Relaxed structures: N

Hydrostatic pressure was applied to N. The atoms and the lattice relaxed at each pressure.

N (Immm), relaxed in HSE06+D3 (VASP):
{"group": "Immm", "cell": {"a": 3.658, "b": 4.667, "c": 4.999}, "sites": [["N", "4g", 0, 0.1181, 0]]}

N (Immm), relaxed in rev-vdW-DF2 (VASP):
{"group": "Immm", "cell": {"a": 3.672, "b": 4.716, "c": 4.774}, "sites": [["N", "4g", 0, 0.1178, 0]]}

N (Immm), relaxed in r2SCAN+D3(BJ) (VASP):
{"group": "Immm", "cell": {"a": 3.5, "b": 4.638, "c": 4.796}, "sites": [["N", "4g", 0, 0.1193, 0]]}

N (Immm), relaxed in LDA (GPAW) (doubtful: it relaxed to a cell whose proportions differ from the given one's by over 8%):
{"group": "Immm", "cell": {"a": 3.412, "b": 4.246, "c": 4.463}, "sites": [["N", "4i", 0, 0, 0.1227]]}

N (Immm), relaxed in vdW-DF-cx (SIESTA):
{"group": "Immm", "cell": {"a": 3.545, "b": 4.597, "c": 5.068}, "sites": [["N", "4g", 0, 0.1237, 0]]}

N (Immm), at 1.5 GPa, relaxed in HSE06+D3 (VASP):
{"group": "Immm", "cell": {"a": 3.424, "b": 4.418, "c": 4.61}, "sites": [["N", "4g", 0, 0.1247, 0]]}

N (Immm), at 1.5 GPa, relaxed in rev-vdW-DF2 (VASP):
{"group": "Immm", "cell": {"a": 3.378, "b": 4.418, "c": 4.475}, "sites": [["N", "4g", 0, 0.1257, 0]]}

N (Immm), at 1.5 GPa, relaxed in r2SCAN+D3(BJ) (VASP):
{"group": "Immm", "cell": {"a": 3.294, "b": 4.375, "c": 4.515}, "sites": [["N", "4g", 0, 0.1265, 0]]}

N (Immm), at 1.5 GPa, relaxed in LDA (GPAW) (doubtful: it relaxed to a cell whose proportions differ from the given one's by over 8%):
{"group": "Immm", "cell": {"a": 3.242, "b": 4.114, "c": 4.275}, "sites": [["N", "4i", 0, 0, 0.1281]]}

N (Immm), at 1.5 GPa, relaxed in vdW-DF-cx (SIESTA):
{"group": "Immm", "cell": {"a": 3.368, "b": 4.417, "c": 4.682}, "sites": [["N", "4g", 0, 0.1286, 0]]}

N (Immm), at 3 GPa, relaxed in HSE06+D3 (VASP):
{"group": "Immm", "cell": {"a": 3.314, "b": 4.296, "c": 4.416}, "sites": [["N", "4g", 0, 0.1281, 0]]}

N (Immm), at 3 GPa, relaxed in rev-vdW-DF2 (VASP):
{"group": "Immm", "cell": {"a": 3.261, "b": 4.289, "c": 4.314}, "sites": [["N", "4g", 0, 0.1294, 0]]}

N (Immm), at 3 GPa, relaxed in r2SCAN+D3(BJ) (VASP):
{"group": "Immm", "cell": {"a": 3.189, "b": 4.254, "c": 4.368}, "sites": [["N", "4g", 0, 0.13, 0]]}

N (Immm), at 3 GPa, relaxed in LDA (GPAW):
{"group": "Immm", "cell": {"a": 3.149, "b": 4.026, "c": 4.172}, "sites": [["N", "4i", 0, 0, 0.1312]]}

N (Immm), at 3 GPa, relaxed in vdW-DF-cx (SIESTA):
{"group": "Immm", "cell": {"a": 3.26, "b": 4.323, "c": 4.425}, "sites": [["N", "4g", 0, 0.1313, 0]]}

N (Immm), at 4.5 GPa, relaxed in HSE06+D3 (VASP):
{"group": "Immm", "cell": {"a": 3.229, "b": 4.214, "c": 4.295}, "sites": [["N", "4g", 0, 0.1306, 0]]}

N (Immm), at 4.5 GPa, relaxed in rev-vdW-DF2 (VASP):
{"group": "Immm", "cell": {"a": 3.175, "b": 4.202, "c": 4.213}, "sites": [["N", "4g", 0, 0.1321, 0]]}

N (Immm), at 4.5 GPa, relaxed in r2SCAN+D3(BJ) (VASP):
{"group": "Immm", "cell": {"a": 3.12, "b": 4.176, "c": 4.263}, "sites": [["N", "4g", 0, 0.1324, 0]]}

N (Immm), at 4.5 GPa, relaxed in LDA (GPAW):
{"group": "Immm", "cell": {"a": 3.087, "b": 3.954, "c": 4.101}, "sites": [["N", "4i", 0, 0, 0.1335]]}

N (Immm), at 4.5 GPa, relaxed in vdW-DF-cx (SIESTA):
{"group": "Immm", "cell": {"a": 3.189, "b": 4.24, "c": 4.253}, "sites": [["N", "4i", 0, 0, 0.1334]]}
